Relaxed structures: CO2

Hydrostatic pressure was applied to CO2. The atoms and the lattice relaxed at each pressure.

CO2 (Pnma), relaxed in r2SCAN+D4 (VASP):
{"group": "Pnma", "cell": {"a": 8.924, "b": 5.033, "c": 3.65}, "sites": [["C", "4c", 0.1318, 0.25, 0.5298], ["O", "4c", 0.0244, 0.25, 0.7124], ["O", "4c", 0.2392, 0.25, 0.3474]]}

CO2 (Pnma), relaxed in LDA (CP2K):
{"group": "Pnma", "cell": {"a": 8.737, "b": 4.827, "c": 3.539}, "sites": [["C", "4c", 0.1329, 0.25, 0.5311], ["O", "4c", 0.0233, 0.25, 0.7195], ["O", "4c", 0.2425, 0.25, 0.3428]]}

CO2 (Pnma), at 1 GPa, relaxed in PBEsol+D3(BJ) (VASP):
{"group": "Pnma", "cell": {"a": 8.765, "b": 4.917, "c": 3.582}, "sites": [["C", "4c", 0.1316, 0.25, 0.5305], ["O", "4c", 0.0219, 0.25, 0.7182], ["O", "4c", 0.2412, 0.25, 0.3429]]}

CO2 (Pnma), at 1 GPa, relaxed in r2SCAN+D4 (VASP):
{"group": "Pnma", "cell": {"a": 8.736, "b": 4.921, "c": 3.545}, "sites": [["C", "4c", 0.1311, 0.25, 0.5311], ["O", "4c", 0.0211, 0.25, 0.7181], ["O", "4c", 0.241, 0.25, 0.3444]]}

CO2 (Pnma), at 1 GPa, relaxed in LDA (CP2K):
{"group": "Pnma", "cell": {"a": 8.58, "b": 4.75, "c": 3.459}, "sites": [["C", "4c", 0.1313, 0.25, 0.5317], ["O", "4c", 0.0194, 0.25, 0.7232], ["O", "4c", 0.2432, 0.25, 0.3401]]}

CO2 (Pnma), at 2 GPa, relaxed in PBEsol+D3(BJ) (VASP):
{"group": "Pnma", "cell": {"a": 8.607, "b": 4.811, "c": 3.508}, "sites": [["C", "4c", 0.1307, 0.25, 0.5311], ["O", "4c", 0.0192, 0.25, 0.7229], ["O", "4c", 0.2422, 0.25, 0.3394]]}

CO2 (Pnma), at 2 GPa, relaxed in r2SCAN+D4 (VASP):
{"group": "Pnma", "cell": {"a": 8.621, "b": 4.841, "c": 3.476}, "sites": [["C", "4c", 0.1312, 0.25, 0.5316], ["O", "4c", 0.0197, 0.25, 0.7216], ["O", "4c", 0.2428, 0.25, 0.3418]]}

CO2 (Pnma), at 2 GPa, relaxed in LDA (CP2K):
{"group": "Pnma", "cell": {"a": 8.463, "b": 4.682, "c": 3.413}, "sites": [["C", "4c", 0.131, 0.25, 0.5314], ["O", "4c", 0.018, 0.25, 0.7267], ["O", "4c", 0.244, 0.25, 0.336]]}

CO2 (Pnma), at 3 GPa, relaxed in PBEsol+D3(BJ) (VASP):
{"group": "Pnma", "cell": {"a": 8.488, "b": 4.738, "c": 3.453}, "sites": [["C", "4c", 0.1305, 0.25, 0.5304], ["O", "4c", 0.0175, 0.25, 0.7255], ["O", "4c", 0.2434, 0.25, 0.3353]]}

CO2 (Pnma), at 3 GPa, relaxed in r2SCAN+D4 (VASP):
{"group": "Pnma", "cell": {"a": 8.524, "b": 4.778, "c": 3.427}, "sites": [["C", "4c", 0.1308, 0.25, 0.531], ["O", "4c", 0.0181, 0.25, 0.7237], ["O", "4c", 0.2435, 0.25, 0.3385]]}

CO2 (Pnma), at 3 GPa, relaxed in LDA (CP2K):
{"group": "Pnma", "cell": {"a": 8.368, "b": 4.63, "c": 3.377}, "sites": [["C", "4c", 0.1307, 0.25, 0.5306], ["O", "4c", 0.0166, 0.25, 0.7287], ["O", "4c", 0.2446, 0.25, 0.3323]]}
